Relaxed structures: InGa4Al2As7

In InGa4Al2As7, one Al atom in 8 (site 2 of 2) was replaced by Sn or Er. All runs used one cell of 56 atoms, in which the atoms and the lattice relaxed.

InGa4Al2As7 (R3m), relaxed in r2SCAN+D3(BJ):
{"group": "R3m", "cell": {"a": 4.034, "c": 69.28}, "sites": [["Al", "3a", 0, 0, 0.5702], ["Al", "3a", 0, 0, 0.8567], ["As", "3a", 0, 0, 0.1079], ["As", "3a", 0, 0, 0.2483], ["As", "3a", 0, 0, 0.3945], ["As", "3a", 0, 0, 0.5349], ["As", "3a", 0, 0, 0.6814], ["As", "3a", 0, 0, 0.8214], ["As", "3a", 0, 0, 0.9619], ["Ga", "3a", 0, 0, 0.1432], ["Ga", "3a", 0, 0, 0.2837], ["Ga", "3a", 0, 0, 0.4298], ["Ga", "3a", 0, 0, 0.7164], ["In", "3a", 0, 0, 0.9997]]}

InGa4Al2As7 (R3m), relaxed in HSE06:
{"group": "R3m", "cell": {"a": 4.06, "c": 69.757}, "sites": [["Al", "3a", 0, 0, 0.5702], ["Al", "3a", 0, 0, 0.8568], ["As", "3a", 0, 0, 0.108], ["As", "3a", 0, 0, 0.2483], ["As", "3a", 0, 0, 0.3945], ["As", "3a", 0, 0, 0.5349], ["As", "3a", 0, 0, 0.6812], ["As", "3a", 0, 0, 0.8215], ["As", "3a", 0, 0, 0.9619], ["Ga", "3a", 0, 0, 0.1432], ["Ga", "3a", 0, 0, 0.2837], ["Ga", "3a", 0, 0, 0.4298], ["Ga", "3a", 0, 0, 0.7163], ["In", "3a", 0, 0, 0.9997]]}

Sn substituting for Al (site 2 of 2) in InGa4Al2As7 (R3m), 1 in 8, relaxed in r2SCAN:
{"group": "R3m", "cell": {"a": 8.167, "c": 69.593}, "sites": [["Al", "3a", 0, 0, 0.9295], ["Al", "9b", 0.0017, 0.5008, 0.9287], ["Al", "9b", 0.0035, 0.5018, 0.6439], ["As", "3a", 0, 0, 0.1059], ["As", "3a", 0, 0, 0.2508], ["As", "3a", 0, 0, 0.3924], ["As", "3a", 0, 0, 0.5382], ["As", "3a", 0, 0, 0.6808], ["As", "3a", 0, 0, 0.8185], ["As", "3a", 0, 0, 0.9651], ["As", "9b", 0.0002, 0.5001, 0.1056], ["As", "9b", 0.0008, 0.5004, 0.5379], ["As", "9b", 0.0207, 0.5104, 0.9643], ["As", "9b", 0.1669, 0.3339, 0.1521], ["As", "9b", 0.1669, 0.3339, 0.5849], ["As", "9b", 0.1669, 0.3339, 0.0124], ["As", "9b", 0.167, 0.334, 0.726], ["Ga", "3a", 0, 0, 0.0706], ["Ga", "3a", 0, 0, 0.2152], ["Ga", "3a", 0, 0, 0.3573], ["Ga", "3a", 0, 0, 0.7834], ["Ga", "9b", 0.0004, 0.5002, 0.0703], ["Ga", "9b", 0.1668, 0.3336, 0.5491], ["Ga", "9b", 0.1669, 0.3337, 0.1169], ["Ga", "9b", 0.1692, 0.3383, 0.6909], ["In", "3a", 0, 0, 0.5002], ["In", "9b", 0.0006, 0.5003, 0.4999], ["Sn", "3a", 0, 0, 0.6431]]}

Sn substituting for Al (site 2 of 2) in InGa4Al2As7 (R3m), 1 in 8, relaxed in PBEsol:
{"group": "R3m", "cell": {"a": 8.155, "c": 69.437}, "sites": [["Al", "3a", 0, 0, 0.0706], ["Al", "9b", 0.1674, 0.3348, 0.4047], ["Al", "9b", 0.1687, 0.3374, 0.6894], ["As", "3a", 0, 0, 0.0349], ["As", "3a", 0, 0, 0.1814], ["As", "3a", 0, 0, 0.3192], ["As", "3a", 0, 0, 0.4618], ["As", "3a", 0, 0, 0.6075], ["As", "3a", 0, 0, 0.7493], ["As", "3a", 0, 0, 0.8941], ["As", "9b", 0.0005, 0.5002, 0.6073], ["As", "9b", 0.0005, 0.5003, 0.1812], ["As", "9b", 0.0006, 0.5003, 0.7486], ["As", "9b", 0.0007, 0.5003, 0.3208], ["As", "9b", 0.1668, 0.3336, 0.2277], ["As", "9b", 0.1671, 0.3342, 0.7955], ["As", "9b", 0.1772, 0.3544, 0.3691], ["Ga", "3a", 0, 0, 0.2166], ["Ga", "3a", 0, 0, 0.6426], ["Ga", "3a", 0, 0, 0.7849], ["Ga", "3a", 0, 0, 0.9294], ["Ga", "9b", 0.0002, 0.5001, 0.7843], ["Ga", "9b", 0.0004, 0.5002, 0.2164], ["Ga", "9b", 0.0048, 0.5024, 0.6425], ["Ga", "9b", 0.1668, 0.3337, 0.263], ["In", "3a", 0, 0, 0.4998], ["In", "9b", 0.167, 0.3339, 0.8334], ["Sn", "3a", 0, 0, 0.357]]}

Sn substituting for Al (site 2 of 2) in InGa4Al2As7 (R3m), 1 in 8, relaxed in r2SCAN+D3(BJ):
{"group": "R3m", "cell": {"a": 8.126, "c": 69.265}, "sites": [["Al", "3a", 0, 0, 0.9295], ["Al", "9b", 0.0018, 0.5009, 0.9287], ["Al", "9b", 0.0036, 0.5018, 0.6439], ["As", "3a", 0, 0, 0.1059], ["As", "3a", 0, 0, 0.2507], ["As", "3a", 0, 0, 0.3924], ["As", "3a", 0, 0, 0.5382], ["As", "3a", 0, 0, 0.6808], ["As", "3a", 0, 0, 0.8185], ["As", "3a", 0, 0, 0.9651], ["As", "9b", 0.0003, 0.5001, 0.1056], ["As", "9b", 0.0009, 0.5005, 0.5379], ["As", "9b", 0.0213, 0.5106, 0.9643], ["As", "9b", 0.1669, 0.3339, 0.0124], ["As", "9b", 0.1669, 0.3339, 0.5849], ["As", "9b", 0.167, 0.3339, 0.1521], ["As", "9b", 0.167, 0.3341, 0.726], ["Ga", "3a", 0, 0, 0.0707], ["Ga", "3a", 0, 0, 0.2152], ["Ga", "3a", 0, 0, 0.3573], ["Ga", "3a", 0, 0, 0.7834], ["Ga", "9b", 0.0004, 0.5002, 0.0703], ["Ga", "9b", 0.1668, 0.3337, 0.5492], ["Ga", "9b", 0.1669, 0.3338, 0.1169], ["Ga", "9b", 0.1691, 0.3382, 0.6908], ["In", "3a", 0, 0, 0.5003], ["In", "9b", 0.0007, 0.5003, 0.5], ["Sn", "3a", 0, 0, 0.643]]}

Sn substituting for Al (site 2 of 2) in InGa4Al2As7 (R3m), 1 in 8, relaxed in HSE06:
{"group": "R3m", "cell": {"a": 8.163, "c": 69.922}, "sites": [["Al", "3a", 0, 0, 0.0703], ["Al", "9b", 0.1679, 0.3357, 0.6897], ["Al", "9b", 0.1682, 0.3364, 0.4044], ["As", "3a", 0, 0, 0.0349], ["As", "3a", 0, 0, 0.1814], ["As", "3a", 0, 0, 0.3195], ["As", "3a", 0, 0, 0.4619], ["As", "3a", 0, 0, 0.6077], ["As", "3a", 0, 0, 0.7494], ["As", "3a", 0, 0, 0.894], ["As", "9b", 0.0004, 0.5002, 0.3212], ["As", "9b", 0.0004, 0.5002, 0.7484], ["As", "9b", 0.0006, 0.5003, 0.1811], ["As", "9b", 0.001, 0.5005, 0.6074], ["As", "9b", 0.1669, 0.3337, 0.2277], ["As", "9b", 0.1673, 0.3346, 0.7956], ["As", "9b", 0.1785, 0.357, 0.3691], ["Ga", "3a", 0, 0, 0.2165], ["Ga", "3a", 0, 0, 0.6429], ["Ga", "3a", 0, 0, 0.7847], ["Ga", "3a", 0, 0, 0.9291], ["Ga", "9b", 0.0004, 0.5002, 0.784], ["Ga", "9b", 0.0004, 0.5002, 0.2162], ["Ga", "9b", 0.0038, 0.5019, 0.6426], ["Ga", "9b", 0.1668, 0.3337, 0.2629], ["In", "3a", 0, 0, 0.4997], ["In", "9b", 0.1671, 0.3343, 0.8333], ["Sn", "3a", 0, 0, 0.3574]]}
